Relaxed structures: TiPdSi2

One point defect at a time was put into TiPdSi2: Si vacancy (next to 3 Pd, 2 Si and 4 Ti); Ti vacancy. The perfect cell has 32 atoms. Its lattice was held, and the atoms relaxed.

A neutral Si vacancy (next to 3 Pd, 2 Si and 4 Ti) in TiPdSi2 (Pmc21), 32-atom cell, relaxed in PBEsol:
31
Lattice="6.5241 0 4.7561 6.5241 0 -4.7561 0 7.4557 -4.7561" pbc="T T T"
Si 6.842 7.425 -7.565
Pd 5.308 5.559 -6.529
Ti 7.7 3.804 -5.28
Si 3.016 5.544 -5.321
Si 9.54 5.639 -5.321
Ti 1.176 7.38 -5.28
Ti 7.711 7.45 -5.284
Si 6.239 1.864 -4.259
Si 6.192 5.612 -4.271
Ti 4.442 3.691 -4.231
Pd 8.529 1.864 -3.102
Pd 2.133 5.595 -3.002
Pd 8.657 5.588 -3.002
Si 6.842 3.759 -2.809
Si 6.861 7.437 -2.811
Si 3.561 0.016 -1.964
Si 3.561 3.712 -1.964
Si 10.018 0.327 -1.834
Pd 5.378 1.864 -1.756
Pd 11.978 1.864 -1.754
Si 10.019 3.401 -1.834
Pd 5.308 5.624 -1.773
Si 2.937 1.864 -0.542
Ti 7.711 3.733 -0.528
Ti 10.967 0.037 0.525
Si 6.279 1.864 0.507
Si 6.192 5.572 0.485
Ti 4.378 0.038 0.572
Ti 4.378 3.69 0.572
Pd 8.583 1.864 1.798
Si 6.861 3.747 1.945

A neutral Ti vacancy in TiPdSi2 (Pmc21), 32-atom cell, relaxed in PBEsol:
31
Lattice="6.5241 0 4.7561 6.5241 0 -4.7561 0 7.4557 -4.7561" pbc="T T T"
Pd 5.349 5.586 -6.51
Ti 7.689 3.737 -5.263
Si 9.486 5.618 -5.276
Si 3.061 5.636 -5.197
Si 6.245 1.872 -4.262
Ti 4.42 3.689 -4.24
Si 6.137 5.633 -4.242
Pd 8.619 1.836 -2.973
Pd 2.095 5.619 -2.973
Pd 8.637 5.596 -3.008
Si 6.817 0 -2.805
Si 6.839 3.772 -2.812
Si 10.118 0 -2.049
Si 3.541 0 -1.917
Si 3.55 3.706 -1.94
Si 10.074 3.749 -1.94
Pd 11.845 1.823 -1.784
Pd 5.349 1.87 -1.754
Pd 5.321 5.633 -1.784
Ti 1.204 0 -0.53
Ti 7.67 0 -0.525
Si 9.486 1.838 -0.52
Ti 7.689 3.718 -0.507
Si 3.061 1.82 -0.441
Ti 10.979 0 0.527
Si 6.137 1.823 0.514
Ti 4.42 3.767 0.516
Si 6.245 5.583 0.494
Pd 8.637 1.86 1.748
Si 6.808 0 1.927
Si 6.839 3.684 1.944
